Computed properties of SrMoF6 (C2/m)

The starting structure is a calculated one from the Open Quantum Materials Database.

The geometry is from PBEsol (VASP, 520 eV cutoff) under symmetry constraints. Single-point runs followed with r2SCAN (VASP) and v2-sregTM (VASP).

Computing times, on virtual CPUs of a shared Intel Xeon server
Method | k-points | One run
PBEsol (VASP) | 8×8×7 | 2.5 min on 8 CPUs
r2SCAN (VASP) | 8×8×7 | 8.1 min on 8 CPUs
v2-sregTM (VASP) | 8×8×7 | 5.4 min on 8 CPUs
HSE06 (VASP) | 5×5×4 | 43 min on 16 CPUs
One run is the wall time to compute the 8-atom cell from scratch, at fixed geometry with those k-points, plus any analysis of its bands, orbitals and charges, which differs between methods.

PBEsol often misses the gap of magnetic compounds like this one. v2-sregTM is a simplified and regularised form of Tao and Mo's meta-GGA. The density of states is a broadened average over interpolated bands, and can be 20% or more from the value at the Fermi level itself. The spins were started parallel, and another order may lie lower.

The crystal is monoclinic (C2/m). Its primitive cell in extended XYZ format, in Å:
8
Lattice="3.3833 -3.283 -0.081 3.3833 3.283 -0.081 -1.6847 0 5.2007" pbc="T T T"
F 0.616 0 2.49
F 4.466 0 2.549
F 2.672 -1.293 4.006
F 2.41 1.293 1.033
F 2.41 -1.293 1.033
F 2.672 1.293 4.006
Sr 0 0 0
Mo 2.541 0 2.519

Property | PBEsol | r2SCAN | v2-sregTM
Formation energy (eV/atom) | −2.979 | n/a | n/a
Spin moment per atom (μB) | 0.25 | 0.25 | 0.25
Volume per atom (Å³) | 14.33 | n/a | n/a
Density of states at E_F (states/eV per atom) | 0.86 | 0.69 | 0.70

It has no band gap in PBEsol, and the states at the Fermi level are mainly Mo d. The machine-learned potential SevenNet-0 has no result, as it relaxes the parent to another structure. PBEsol+DMFT in the program w2dynamics has no result, as its self-consistent loop didn't settle.